Relaxed structures: Ga4BP5

One point defect at a time was put into Ga4BP5: B vacancy; P vacancy (site 1 of 5); Ga-on-P antisite (site 3 of 5). The perfect cell has 40 atoms. Its lattice was held, and the atoms relaxed.

A neutral B vacancy in Ga4BP5 (R3m), 40-atom cell, spin-polarized, relaxed in r2SCAN (doubtful: the result may have an error that comes from the set-up or the analysis):
{"group": "R3m", "cell": {"a": 7.475, "c": 45.998}, "sites": [["B", "9b", 0.0224, 0.5112, 0.4032], ["Ga", "3a", 0, 0, 0.0051], ["Ga", "3a", 0, 0, 0.1969], ["Ga", "3a", 0, 0, 0.6008], ["Ga", "3a", 0, 0, 0.7976], ["Ga", "9b", 0.0015, 0.5008, 0.1988], ["Ga", "9b", 0.1677, 0.3354, 0.935], ["Ga", "9b", 0.1687, 0.3374, 0.3382], ["Ga", "9b", 0.1749, 0.3499, 0.1276], ["P", "3a", 0, 0, 0.056], ["P", "3a", 0, 0, 0.2489], ["P", "3a", 0, 0, 0.4345], ["P", "3a", 0, 0, 0.6513], ["P", "3a", 0, 0, 0.8481], ["P", "9b", 0.0019, 0.501, 0.4453], ["P", "9b", 0.1671, 0.3343, 0.5832], ["P", "9b", 0.1672, 0.3343, 0.9866], ["P", "9b", 0.1686, 0.3372, 0.1793], ["P", "9b", 0.1892, 0.3784, 0.3892]]}

A neutral B vacancy in Ga4BP5 (R3m), 40-atom cell, spin-polarized, relaxed in PBEsol (doubtful: the result may have an error that comes from the set-up or the analysis):
{"group": "R3m", "cell": {"a": 7.445, "c": 45.915}, "sites": [["B", "9b", 0.0212, 0.5106, 0.903], ["Ga", "3a", 0, 0, 0.1016], ["Ga", "3a", 0, 0, 0.2976], ["Ga", "3a", 0, 0, 0.5053], ["Ga", "3a", 0, 0, 0.6962], ["Ga", "9b", 0.0022, 0.5011, 0.699], ["Ga", "9b", 0.1678, 0.3356, 0.8391], ["Ga", "9b", 0.1682, 0.3364, 0.4352], ["Ga", "9b", 0.1775, 0.355, 0.627], ["P", "3a", 0, 0, 0.1524], ["P", "3a", 0, 0, 0.3482], ["P", "3a", 0, 0, 0.5565], ["P", "3a", 0, 0, 0.7484], ["P", "3a", 0, 0, 0.9297], ["P", "9b", 0.0016, 0.5008, 0.9451], ["P", "9b", 0.1668, 0.3336, 0.0834], ["P", "9b", 0.1674, 0.3349, 0.4868], ["P", "9b", 0.1695, 0.339, 0.6787], ["P", "9b", 0.1854, 0.3708, 0.8903]]}

A neutral P vacancy (site 1 of 5) in Ga4BP5 (R3m), 40-atom cell, spin-polarized, relaxed in r2SCAN:
{"group": "R3m", "cell": {"a": 7.475, "c": 45.998}, "sites": [["B", "3a", 0, 0, 0.4022], ["B", "9b", 0.0912, 0.1823, 0.739], ["Ga", "3a", 0, 0, 0.0055], ["Ga", "3a", 0, 0, 0.1977], ["Ga", "3a", 0, 0, 0.6015], ["Ga", "3a", 0, 0, 0.8025], ["Ga", "9b", 0.0021, 0.501, 0.7937], ["Ga", "9b", 0.0079, 0.504, 0.1987], ["Ga", "9b", 0.1668, 0.3336, 0.336], ["Ga", "9b", 0.167, 0.334, 0.9341], ["P", "3a", 0, 0, 0.2487], ["P", "3a", 0, 0, 0.4438], ["P", "3a", 0, 0, 0.6519], ["P", "3a", 0, 0, 0.8516], ["P", "9b", 0.0011, 0.5005, 0.8454], ["P", "9b", 0.0027, 0.5013, 0.652], ["P", "9b", 0.003, 0.5015, 0.2496], ["P", "9b", 0.0194, 0.5097, 0.4443], ["P", "9b", 0.1696, 0.3392, 0.3871]]}

A neutral P vacancy (site 1 of 5) in Ga4BP5 (R3m), 40-atom cell, spin-polarized, relaxed in PBEsol:
{"group": "R3m", "cell": {"a": 7.445, "c": 45.915}, "sites": [["B", "3a", 0, 0, 0.4019], ["B", "9b", 0.0896, 0.1792, 0.739], ["Ga", "3a", 0, 0, 0.0024], ["Ga", "3a", 0, 0, 0.1973], ["Ga", "3a", 0, 0, 0.6019], ["Ga", "3a", 0, 0, 0.8029], ["Ga", "9b", 0.0023, 0.5011, 0.7935], ["Ga", "9b", 0.0092, 0.5046, 0.1987], ["Ga", "9b", 0.1675, 0.3349, 0.9339], ["Ga", "9b", 0.1677, 0.3354, 0.3369], ["P", "3a", 0, 0, 0.2482], ["P", "3a", 0, 0, 0.4437], ["P", "3a", 0, 0, 0.6522], ["P", "3a", 0, 0, 0.8521], ["P", "9b", 0.0007, 0.5004, 0.8451], ["P", "9b", 0.0034, 0.5017, 0.2497], ["P", "9b", 0.0204, 0.5102, 0.4442], ["P", "9b", 0.1678, 0.3356, 0.9852], ["P", "9b", 0.1683, 0.3365, 0.3876]]}

A neutral Ga-on-P antisite (site 3 of 5) in Ga4BP5 (R3m), 40-atom cell, relaxed in r2SCAN:
{"group": "R3m", "cell": {"a": 7.475, "c": 45.998}, "sites": [["B", "3a", 0, 0, 0.4017], ["B", "9b", 0.1696, 0.3392, 0.7342], ["Ga", "3a", 0, 0, 0.0031], ["Ga", "3a", 0, 0, 0.1985], ["Ga", "3a", 0, 0, 0.604], ["Ga", "3a", 0, 0, 0.794], ["Ga", "3a", 0, 0, 0.8447], ["Ga", "9b", 0.001, 0.5005, 0.7954], ["Ga", "9b", 0.0028, 0.5014, 0.0043], ["Ga", "9b", 0.0075, 0.5038, 0.2008], ["Ga", "9b", 0.1674, 0.3348, 0.9348], ["P", "3a", 0, 0, 0.0539], ["P", "3a", 0, 0, 0.2493], ["P", "3a", 0, 0, 0.4443], ["P", "3a", 0, 0, 0.6543], ["P", "9b", 0.0001, 0.5, 0.8467], ["P", "9b", 0.0032, 0.5016, 0.055], ["P", "9b", 0.0049, 0.5025, 0.251], ["P", "9b", 0.1671, 0.3343, 0.7765], ["P", "9b", 0.1672, 0.3344, 0.9855]]}

A neutral Ga-on-P antisite (site 3 of 5) in Ga4BP5 (R3m), 40-atom cell, relaxed in PBEsol:
{"group": "R3m", "cell": {"a": 7.445, "c": 45.915}, "sites": [["B", "3a", 0, 0, 0.4016], ["B", "9b", 0.1696, 0.3392, 0.734], ["Ga", "3a", 0, 0, 0.0033], ["Ga", "3a", 0, 0, 0.1983], ["Ga", "3a", 0, 0, 0.6042], ["Ga", "3a", 0, 0, 0.7938], ["Ga", "3a", 0, 0, 0.8446], ["Ga", "9b", 0.0011, 0.5006, 0.7956], ["Ga", "9b", 0.0032, 0.5016, 0.0046], ["Ga", "9b", 0.0044, 0.5022, 0.2006], ["Ga", "9b", 0.1674, 0.3348, 0.9347], ["P", "3a", 0, 0, 0.054], ["P", "3a", 0, 0, 0.2492], ["P", "3a", 0, 0, 0.4442], ["P", "3a", 0, 0, 0.6544], ["P", "9b", 0.0031, 0.5015, 0.0553], ["P", "9b", 0.0053, 0.5027, 0.251], ["P", "9b", 0.1671, 0.3343, 0.1801], ["P", "9b", 0.1673, 0.3345, 0.7762], ["P", "9b", 0.1673, 0.3346, 0.9855]]}
